Crystal record: CsRbPdSe2 (C2/m)

CsRbPdSe2 was derived from Rb2PdSe2 (Immm) by replacing 50% of the Rb by Cs in an ordered pattern.

Method
HSE06: hybrid DFT, gave the structure
r2SCAN: meta-GGA DFT, relaxed for itself
r2SCAN+SOC: meta-GGA DFT, relaxed for itself
SevenNet-l3i5+D3(BJ): machine-learned potential, relaxed for itself

Computing times, on virtual CPUs of a shared AMD EPYC server
Method | k-points | One run
HSE06 | 3×3×2 | 46 s on 2 CPUs
r2SCAN | 5×5×4 | 1.9 min on 1 CPU
r2SCAN+SOC | 5×5×4 | 89 s on 4 CPUs
HSEsol | 3×3×2 | 1.7 min on 1 CPU
SevenNet-l3i5+D3(BJ) | n/a | under 1 s on 1 CPU
PBEsol+DMFT (w2dynamics) | 6×6×6 | not given
One run is the wall time to compute the 10-atom cell from scratch, at fixed geometry with those k-points, plus any analysis of its bands, orbitals and charges, which differs between methods. Semilocal runs correct the energies, forces and stresses of HSE06 and HSEsol for a coarse k-mesh, and a single run's time leaves them out. DMFT's k-points and times are for primitive cells, which can have fewer atoms, and one run covers its bands and all the iterations of its loop.

The HSE06 k-mesh is coarse, which can put its gap about 0.05 eV off.

Structure
data_CsRbPdSe2
_symmetry_space_group_name_H-M 'C2/m'
_symmetry_Int_Tables_number 12
_cell_length_a 11.167
_cell_length_b 7.817
_cell_length_c 7.662
_cell_angle_alpha 90
_cell_angle_beta 110.03
_cell_angle_gamma 90
loop_
_atom_site_label
_atom_site_fract_x
_atom_site_fract_y
_atom_site_fract_z
Se1 0 0.205 0
Se2 0 0.2063 0.5
Rb1 0.3048 0 0.1526
Cs1 0.3091 0 0.6551
Pd1 0.0021 0 0.251

Properties
Property | HSE06 | r2SCAN | r2SCAN+SOC | SevenNet-l3i5+D3(BJ)
Band gap (eV) | 1.91 | 1.12 | 1.11 | n/a
Formation energy (eV/atom) | −1.034 | −1.050 | −1.048 | −0.903
Volume per atom (Å³) | 31.42 | 31.26 | 31.26 | 30.66
Bulk modulus (GPa) | 27 | 29 | n/a | 29
Harmonic-mean electron mass (m_e) | n/a | 0.799 | 0.804 | n/a
Shear modulus (GPa) | 12 | 12 | n/a | 11

In HSE06 the gap is indirect. Dynamical mean-field theory (PBEsol+DMFT in w2dynamics; U = 5.1 eV and J = 0.7 eV on Pd d; a static U of 3 eV on Se p) describes the paramagnet at 600 K. Such results depend on U and J, and a gap is typically 0.6 eV off. The paramagnet is an insulator, whose states are 30% Pd d just below the gap and 30% just above. It has a gap of about 1.3 eV and no large unscreened d moment.

Stability
At 0 K, PBEsol in a DFT program finds no imaginary vibration at the zone centre. Its HSE06 energy of mixing from Rb2PdSe2 and Cs2PdSe2 in the Immm structure is +6 meV/atom.